Computed properties of Lu2Sc2Cu4O4Se3S (I4mm)

This crystal was modelled from LuScCu2O2Se2 (P4mm) by replacing 25% of the Se by S in an ordered pattern.

r2SCAN: meta-GGA DFT (VASP), gave the structure
HSE06: hybrid DFT (VASP), at the r2SCAN geometry
PBEsol: plane-wave DFT (GPAW), relaxed for itself

Computing times, on virtual CPUs of a shared Intel Xeon server
Method | k-points | One run
r2SCAN (VASP) | 5×5×5 | not given
PBEsol (GPAW) | 5×5×5 | 15 min on 8 CPUs
HSE06 (VASP) | 3×3×3 | not given
One run is the wall time to compute the 16-atom cell from scratch, at fixed geometry with those k-points, plus any analysis of its bands, orbitals and charges, which differs between methods.

A machine-learned potential finds that this structure, once disturbed, distorts and gains at least 20 meV per atom. The formation energy's elemental references include the S8 molecule.

The crystal is tetragonal (I4mm). Its primitive cell in fractional coordinates:
a, b, c = 5.287, 5.287, 9.399 Å; α, β, γ = 106.34°, 106.34°, 90°
O 0.1836 0.1836 0.8665
O 0.6829 0.6829 0.8665
O 0.6829 0.1836 0.8665
O 0.1836 0.6829 0.8665
Sc 0.3778 0.8778 0.7556
Sc 0.8778 0.3778 0.7556
Cu 0.9481 0.9481 0.3863
Cu 0.4382 0.4382 0.3863
Cu 0.4382 0.9481 0.3863
Cu 0.9481 0.4382 0.3863
S 0.2791 0.2791 0.5581
Se 0.783 0.783 0.5659
Se 0.0931 0.5931 0.1863
Se 0.5931 0.0931 0.1863
Lu 0.0002 0.0002 0.0003
Lu 0.5005 0.5005 0.0009

Property | r2SCAN | HSE06 | PBEsol
Band gap (eV) | 1.53 | 2.36 | 1.28
Formation energy (eV/atom) | −2.097 | n/a | −1.924
Volume per atom (Å³) | 15.07 | n/a | 14.61
Harmonic-mean electron mass (m_e) | 1.715 | n/a | n/a

In r2SCAN the valence edge is mainly Cu d and Se p. LMBJ in the program VASP has no result, as it failed a test of convergence.

At 0 K, the machine-learned potential SevenNet-0 finds it unstable, with imaginary vibration at the zone centre (down to 31i cm⁻¹).